Relaxed structures: TaRh3

In TaRh3, a fraction x of the Ta atoms was replaced by Zr. Every composition used one cell of 12 atoms with 3 of these sites, and the atoms and the lattice relaxed.

TaRh3 (R-3m), relaxed in r2SCAN (our DFT code):
{"group": "R-3m", "cell": {"a": 5.463, "c": 6.695}, "sites": [["Rh", "9e", 0, 0.5, 0], ["Ta", "3a", 0, 0, 0]]}

TaRh3 (R-3m), relaxed in mBEEF (VASP):
{"group": "R-3m", "cell": {"a": 5.424, "c": 6.651}, "sites": [["Rh", "9e", 0, 0.5, 0], ["Ta", "3a", 0, 0, 0]]}

TaRh3 (R-3m), relaxed in r2SCAN+SOC (our DFT code):
{"group": "R-3m", "cell": {"a": 5.463, "c": 6.695}, "sites": [["Rh", "9e", 0, 0.5, 0], ["Ta", "3a", 0, 0, 0]]}

ZrTa2Rh9 (P-3m1), relaxed in PBEsol (our DFT code):
{"group": "P-3m1", "cell": {"a": 5.465, "c": 6.693}, "sites": [["Rh", "3e", 0, 0.5, 0], ["Rh", "6i", 0.1685, 0.337, 0.3376], ["Ta", "2d", "1/3", "2/3", 0.6691], ["Zr", "1a", 0, 0, 0]]}

ZrTa2Rh9 (P-3m1), relaxed in mBEEF (VASP):
{"group": "P-3m1", "cell": {"a": 5.459, "c": 6.685}, "sites": [["Rh", "3e", 0, 0.5, 0], ["Rh", "6i", 0.1688, 0.3376, 0.3386], ["Ta", "2d", "1/3", "2/3", 0.67], ["Zr", "1a", 0, 0, 0]]}

ZrTa2Rh9 (P-3m1), relaxed in r2SCAN+SOC (our DFT code):
{"group": "P-3m1", "cell": {"a": 5.494, "c": 6.728}, "sites": [["Rh", "3e", 0, 0.5, 0], ["Rh", "6i", 0.1687, 0.3375, 0.3381], ["Ta", "2d", "1/3", "2/3", 0.6694], ["Zr", "1a", 0, 0, 0]]}

ZrTa2Rh9 (P-3m1), relaxed in HSE06 (our DFT code):
{"group": "P-3m1", "cell": {"a": 5.471, "c": 6.698}, "sites": [["Rh", "3e", 0, 0.5, 0], ["Rh", "6i", 0.1686, 0.3372, 0.3379], ["Ta", "2d", "1/3", "2/3", 0.6692], ["Zr", "1a", 0, 0, 0]]}

Zr2TaRh9 (P-3m1), relaxed in PBEsol (our DFT code):
{"group": "P-3m1", "cell": {"a": 5.494, "c": 6.725}, "sites": [["Rh", "3e", 0, 0.5, 0], ["Rh", "6i", 0.1647, 0.3295, 0.3287], ["Ta", "1a", 0, 0, 0], ["Zr", "2d", "1/3", "2/3", 0.6645]]}

Zr2TaRh9 (P-3m1), relaxed in r2SCAN+SOC (our DFT code):
{"group": "P-3m1", "cell": {"a": 5.526, "c": 6.765}, "sites": [["Rh", "3e", 0, 0.5, 0], ["Rh", "6i", 0.1645, 0.329, 0.3281], ["Ta", "1a", 0, 0, 0], ["Zr", "2d", "1/3", "2/3", 0.6642]]}

ZrRh3 (R-3m), relaxed in r2SCAN (our DFT code):
{"group": "R-3m", "cell": {"a": 5.558, "c": 6.804}, "sites": [["Rh", "9e", 0, 0.5, 0], ["Zr", "3a", 0, 0, 0]]}

ZrRh3 (R-3m), relaxed in PBEsol (our DFT code):
{"group": "R-3m", "cell": {"a": 5.522, "c": 6.761}, "sites": [["Rh", "9e", 0, 0.5, 0], ["Zr", "3a", 0, 0, 0]]}

ZrRh3 (R-3m), relaxed in mBEEF (VASP):
{"group": "R-3m", "cell": {"a": 5.531, "c": 6.778}, "sites": [["Rh", "9e", 0, 0.5, 0], ["Zr", "3a", 0, 0, 0]]}

ZrRh3 (R-3m), relaxed in r2SCAN+SOC (our DFT code):
{"group": "R-3m", "cell": {"a": 5.558, "c": 6.804}, "sites": [["Rh", "9e", 0, 0.5, 0], ["Zr", "3a", 0, 0, 0]]}

ZrRh3 (started in R-3m), relaxed in HSE06 (our DFT code):
{"group": "Pm-3m", "cell": {"a": 3.911}, "sites": [["Rh", "3c", 0, 0.5, 0.5], ["Zr", "1a", 0, 0, 0]]}
